Relaxed structures: CoNiSi2

Films of CoNiSi2 with (010) faces were cut to different thicknesses. Each has the bulk's composition, and bare surfaces. Indices refer to the conventional cell of the ordered crystal (Pmc21). The in-plane lattice was held at the bulk's, and all atoms relaxed.

The (010) surface of CoNiSi2 (Pmc21), 5.8 Å film, relaxed in PBEsol (VASP):
8
Lattice="5.2022 0 0 0 3.0938 0 0 0 18.0902" pbc="T T F"
Co 5.085 1.547 6.651
Si 3.614 0 7.187
Si 1.65 1.547 7.927
Ni 0.055 0 8.77
Ni 2.656 0 9.32
Si 4.251 1.547 10.163
Si 1.013 0 10.903
Co 2.484 1.547 11.44
